Crystal record: Ba2LaAg3O6 (P4/mmm)

Ba2LaAg3O6 was modelled from Ba2LuAg3O6 (P4/mmm; itself made from LuBa2Cu3O6 by substitution) by replacing Lu by La.

We optimised the atoms and lattice with plane-wave PBEsol in VASP, keeping the symmetry. For comparison we relaxed it with the machine-learned potential SevenNet-l3i5.

Computing times, on virtual CPUs of a shared server
Method | k-points | One run
PBEsol (VASP) | 7×7×3 | 2.3 min on 2 CPUs
r2SCAN (VASP) | 7×7×3 | 5 min on 2 CPUs
SevenNet-l3i5 | n/a | under 1 s on 1 CPU
One run is the wall time to compute the 12-atom cell from scratch, at fixed geometry with those k-points, plus any analysis of its bands, orbitals and charges, which differs between methods.

A machine-learned potential finds that this structure, once disturbed, distorts and gains at least 6 meV per atom. The density of states is a broadened average over interpolated bands, and can be 20% or more from the value at the Fermi level itself. The orbitals' densities at the program's own Fermi level add up to more than the PBEsol density of states. Two such values in three are over 10% too low, and some by half.

The crystal is tetragonal (P4/mmm). Its primitive cell in JSON:
{"lattice_angstrom": [[4.0932, 0.0, 0.0], [0.0, 4.0932, 0.0], [0.0, 0.0, 12.3471]], "species": ["O", "O", "O", "O", "O", "O", "Ag", "Ag", "Ag", "Ba", "Ba", "La"], "fractional": [[0.5, 0.0, 0.6231], [0.0, 0.5, 0.6231], [0.5, 0.0, 0.3769], [0.0, 0.5, 0.3769], [0.0, 0.0, 0.1623], [0.0, 0.0, 0.8377], [0.0, 0.0, 0.0], [0.0, 0.0, 0.363], [0.0, 0.0, 0.637], [0.5, 0.5, 0.2001], [0.5, 0.5, 0.7999], [0.5, 0.5, 0.5]]}

At 0 K, SevenNet-l3i5 finds it unstable, with imaginary vibration at the zone centre (down to 101i cm⁻¹).

Property | Method and value
Formation energy (eV/atom) | PBEsol gives −1.688, SevenNet-l3i5 gives −1.597
Volume per atom (Å³) | PBEsol gives 17.24, SevenNet-l3i5 gives 18.27
Density of states within 0.4 eV of E_F (states/eV per atom) | PBEsol gives 0.13

It has no band gap in PBEsol, and the states at the Fermi level are mainly Ag d and O p.